Relaxed structures: SrNiGe3

In SrNiGe3, one Ni atom in 5 was replaced by Fe or Co. All runs used one cell of 25 atoms, in which the atoms and the lattice relaxed.

SrNiGe3 (I4mm), relaxed in HISS:
{"group": "I4mm", "cell": {"a": 4.322, "c": 9.981}, "sites": [["Ge", "2a", 0, 0, 0.4123], ["Ge", "4b", 0, 0.5, 0.2503], ["Ni", "2a", 0, 0, 0.6503], ["Sr", "2a", 0, 0, 0.9997]]}

SrNiGe3 (I4mm), relaxed in HSE06:
{"group": "I4mm", "cell": {"a": 4.35, "c": 10.006}, "sites": [["Ge", "2a", 0, 0, 0.4129], ["Ge", "4b", 0, 0.5, 0.25], ["Ni", "2a", 0, 0, 0.6505], ["Sr", "2a", 0, 0, 0.9994]]}

Fe substituting for Ni in SrNiGe3 (I4mm), 1 in 5, relaxed in r2SCAN:
{"group": "I4", "cell": {"a": 9.753, "c": 9.982}, "sites": [["Fe", "2a", 0, 0, 0.1496], ["Ge", "2a", 0, 0, 0.3774], ["Ge", "4b", 0, 0.5, 0.0501], ["Ge", "8c", 0.098, 0.803, 0.0532], ["Ge", "8c", 0.1007, 0.7987, 0.5483], ["Ge", "8c", 0.1016, 0.3005, 0.8868], ["Ni", "8c", 0.0999, 0.2995, 0.6492], ["Sr", "2a", 0, 0, 0.7993], ["Sr", "8c", 0.1012, 0.3015, 0.3022]]}

Fe substituting for Ni in SrNiGe3 (I4mm), 1 in 5, relaxed in PBEsol:
{"group": "I4", "cell": {"a": 9.674, "c": 9.923}, "sites": [["Fe", "2a", 0, 0, 0.1495], ["Ge", "2a", 0, 0, 0.3774], ["Ge", "4b", 0, 0.5, 0.0502], ["Ge", "8c", 0.098, 0.8027, 0.0533], ["Ge", "8c", 0.1004, 0.7994, 0.5487], ["Ge", "8c", 0.1013, 0.3006, 0.8857], ["Ni", "8c", 0.0999, 0.2995, 0.6496], ["Sr", "2a", 0, 0, 0.8003], ["Sr", "8c", 0.1013, 0.3012, 0.3022]]}

Fe substituting for Ni in SrNiGe3 (I4mm), 1 in 5, relaxed in r2SCAN+rVV10:
{"group": "I4", "cell": {"a": 9.712, "c": 9.942}, "sites": [["Fe", "2a", 0, 0, 0.1497], ["Ge", "2a", 0, 0, 0.3776], ["Ge", "4b", 0, 0.5, 0.0501], ["Ge", "8c", 0.098, 0.8028, 0.0531], ["Ge", "8c", 0.1006, 0.7989, 0.5484], ["Ge", "8c", 0.1015, 0.3005, 0.8867], ["Ni", "8c", 0.0998, 0.2995, 0.6495], ["Sr", "2a", 0, 0, 0.7994], ["Sr", "8c", 0.1012, 0.3015, 0.302]]}

Fe substituting for Ni in SrNiGe3 (I4mm), 1 in 5, relaxed in HSE06:
{"group": "I4", "cell": {"a": 9.713, "c": 10.01}, "sites": [["Fe", "2a", 0, 0, 0.149], ["Ge", "2a", 0, 0, 0.3736], ["Ge", "4b", 0, 0.5, 0.0503], ["Ge", "8c", 0.098, 0.8031, 0.0538], ["Ge", "8c", 0.1006, 0.7994, 0.548], ["Ge", "8c", 0.1021, 0.2998, 0.8876], ["Ni", "8c", 0.0992, 0.2992, 0.6493], ["Sr", "2a", 0, 0, 0.7994], ["Sr", "8c", 0.101, 0.3019, 0.3022]]}

Co substituting for Ni in SrNiGe3 (I4mm), 1 in 5, relaxed in r2SCAN:
{"group": "I4", "cell": {"a": 9.745, "c": 9.977}, "sites": [["Co", "2a", 0, 0, 0.1494], ["Ge", "2a", 0, 0, 0.38], ["Ge", "4b", 0, 0.5, 0.0497], ["Ge", "8c", 0.0986, 0.8026, 0.0519], ["Ge", "8c", 0.1, 0.7997, 0.5491], ["Ge", "8c", 0.101, 0.3, 0.8869], ["Ni", "8c", 0.1003, 0.2999, 0.6494], ["Sr", "2a", 0, 0, 0.8006], ["Sr", "8c", 0.1007, 0.3012, 0.3017]]}

Co substituting for Ni in SrNiGe3 (I4mm), 1 in 5, relaxed in PBEsol:
{"group": "I4", "cell": {"a": 9.668, "c": 9.92}, "sites": [["Co", "2a", 0, 0, 0.1493], ["Ge", "2a", 0, 0, 0.3796], ["Ge", "4b", 0, 0.5, 0.0498], ["Ge", "8c", 0.0986, 0.8024, 0.0521], ["Ge", "8c", 0.0999, 0.8, 0.5493], ["Ge", "8c", 0.1008, 0.3, 0.8858], ["Ni", "8c", 0.1002, 0.3, 0.6498], ["Sr", "2a", 0, 0, 0.8012], ["Sr", "8c", 0.1007, 0.301, 0.3019]]}

Co substituting for Ni in SrNiGe3 (I4mm), 1 in 5, relaxed in r2SCAN+rVV10:
{"group": "I4", "cell": {"a": 9.705, "c": 9.935}, "sites": [["Co", "2a", 0, 0, 0.1495], ["Ge", "2a", 0, 0, 0.3801], ["Ge", "4b", 0, 0.5, 0.0497], ["Ge", "8c", 0.0986, 0.8025, 0.0519], ["Ge", "8c", 0.1, 0.7998, 0.5491], ["Ge", "8c", 0.1009, 0.3, 0.8868], ["Ni", "8c", 0.1002, 0.2999, 0.6496], ["Sr", "2a", 0, 0, 0.8006], ["Sr", "8c", 0.1007, 0.3011, 0.3016]]}

Co substituting for Ni in SrNiGe3 (I4mm), 1 in 5, relaxed in HISS:
{"group": "I4", "cell": {"a": 9.655, "c": 9.953}, "sites": [["Co", "2a", 0, 0, 0.149], ["Ge", "2a", 0, 0, 0.3782], ["Ge", "4b", 0, 0.5, 0.0495], ["Ge", "8c", 0.0985, 0.8029, 0.0524], ["Ge", "8c", 0.0998, 0.8002, 0.5485], ["Ge", "8c", 0.1013, 0.2995, 0.8883], ["Ni", "8c", 0.0999, 0.2997, 0.6492], ["Sr", "2a", 0, 0, 0.8005], ["Sr", "8c", 0.1006, 0.3015, 0.3013]]}

Co substituting for Ni in SrNiGe3 (I4mm), 1 in 5, relaxed in HSE06:
{"group": "I4", "cell": {"a": 9.708, "c": 10.002}, "sites": [["Co", "2a", 0, 0, 0.149], ["Ge", "2a", 0, 0, 0.378], ["Ge", "4b", 0, 0.5, 0.0497], ["Ge", "8c", 0.0985, 0.8029, 0.0524], ["Ge", "8c", 0.0998, 0.8001, 0.5488], ["Ge", "8c", 0.1012, 0.2996, 0.8874], ["Ni", "8c", 0.1001, 0.2998, 0.6494], ["Sr", "2a", 0, 0, 0.8007], ["Sr", "8c", 0.1006, 0.3014, 0.3016]]}
